Relaxed structures: Pb3GeSn2

Films of Pb3GeSn2 with (010) faces were cut to different thicknesses. Each has the bulk's composition, and bare surfaces. Indices refer to the conventional cell of the ordered crystal (Imm2). On the cubic axes of the simpler crystal in which Ge and Sn aren't told apart, (010) is of the type {110}. The in-plane lattice was held at the bulk's, and all atoms relaxed.

Pb3GeSn2 (Imm2), relaxed in PBEsol (Quantum ESPRESSO):
{"group": "Imm2", "cell": {"a": 4.658, "b": 13.94, "c": 6.598}, "sites": [["Ge", "2b", 0, 0.5, 0.4978], ["Pb", "2a", 0, 0, 0.7699], ["Pb", "4d", 0, 0.3409, 0.7403], ["Sn", "4d", 0, 0.1657, 0.5009]]}

The (010) surface of Pb3GeSn2 (Imm2), 7.0 Å film, relaxed in PBEsol (Quantum ESPRESSO):
6
Lattice="4.6583 0 0 0 6.5983 0 0 0 17.6228" pbc="T T F"
Sn 2.329 0.133 6.057
Pb 0 5.179 7.083
Pb 2.329 1.185 8.811
Ge 0 3.036 8.811
Pb 0 5.179 10.539
Sn 2.329 0.133 11.566

The (010) surface of Pb3GeSn2 (Imm2), 13.9 Å film, relaxed in PBEsol (Quantum ESPRESSO):
12
Lattice="4.6583 0 0 0 6.5983 0 0 0 24.5932" pbc="T T F"
Sn 2.329 0.061 6.138
Pb 0 5.289 7.233
Pb 2.329 1.637 8.646
Ge 0 3.147 8.884
Sn 2.329 6.526 11.017
Pb 0 4.784 11.094
Pb 2.329 1.485 13.5
Sn 0 3.227 13.576
Ge 2.329 6.446 15.709
Pb 0 4.936 15.947
Pb 2.329 1.99 17.36
Sn 0 3.36 18.455

The (010) surface of Pb3GeSn2 (Imm2), 20.9 Å film, relaxed in PBEsol (Quantum ESPRESSO):
18
Lattice="4.6583 0 0 0 6.5983 0 0 0 31.5636" pbc="T T F"
Sn 2.329 0.072 6.172
Pb 0 5.293 7.248
Pb 2.329 1.624 8.687
Ge 0 3.131 8.876
Pb 0 4.821 11.037
Sn 2.329 6.557 11.088
Pb 2.329 1.549 13.524
Sn 0 3.269 13.52
Pb 0 5.103 15.782
Ge 2.329 6.597 15.782
Pb 2.329 1.549 18.04
Sn 0 3.269 18.044
Pb 0 4.821 20.527
Sn 2.329 6.557 20.476
Ge 0 3.131 22.687
Pb 2.329 1.624 22.876
Pb 0 5.293 24.316
Sn 2.329 0.072 25.392
